Crystal record: LiLaV2O7 (I-4m2)

LiLaV2O7 was built from LiLaNb2O7 (I-4m2) by replacing Nb by V.

Structure relaxed by r2SCAN in the program VASP. Also run on that structure: PBEsol+U (VASP; U = 4 eV on V d). Relaxed separately: PBEsol (Quantum ESPRESSO) and the machine-learned potential PET-OMat-S.

Computing times, on virtual CPUs of a shared Intel Xeon server
Method | k-points | One run
r2SCAN (VASP) | 6×6×6 | not given
PBEsol (Quantum ESPRESSO) | 6×6×6 | 2.8 min on 4 CPUs
PBEsol+U (VASP) | 6×6×6 | not given
PET-OMat-S | n/a | under 1 s on 1 CPU
One run is the wall time to compute the 11-atom cell from scratch, at fixed geometry with those k-points, plus any analysis of its bands, orbitals and charges, which differs between methods.

Property | Method and value
Band gap (eV) | r2SCAN gives 0.59, PBEsol gives 0.28, PBEsol+U gives 0.83
Formation energy (eV/atom) | r2SCAN gives −2.872, PBEsol gives −2.685
Volume per atom (Å³) | r2SCAN gives 11.73, PBEsol gives 11.63, PET-OMat-S gives 12.23
Harmonic-mean electron mass (m_e) | r2SCAN gives 0.495
Harmonic-mean hole mass (m_e) | r2SCAN gives 1.34

In r2SCAN the gap is indirect; the valence edge is mainly O p; the conduction edge is mainly V d. mBJ in the program VASP has no result, as it failed a test of convergence.

At 0 K, PET-OMat-S finds it unstable, with imaginary vibration at the zone centre (down to 228i cm⁻¹).

data_LiLaV2O7
_symmetry_space_group_name_H-M 'I-4m2'
_symmetry_Int_Tables_number 119
_cell_length_a 3.67
_cell_length_b 3.67
_cell_length_c 19.164
_cell_angle_alpha 90
_cell_angle_beta 90
_cell_angle_gamma 90
loop_
_atom_site_label
_atom_site_fract_x
_atom_site_fract_y
_atom_site_fract_z
Li1 0.5 0 0.25
O1 0.5 0 0.1014
O2 0 0 0.5
O3 0 0 0.2951
O4 0 0.5 0.0988
V1 0 0 0.3809
La1 0 0 0

Li has 4 O at 2.03 Å; V has 6 O at 1.64 to 2.28 Å.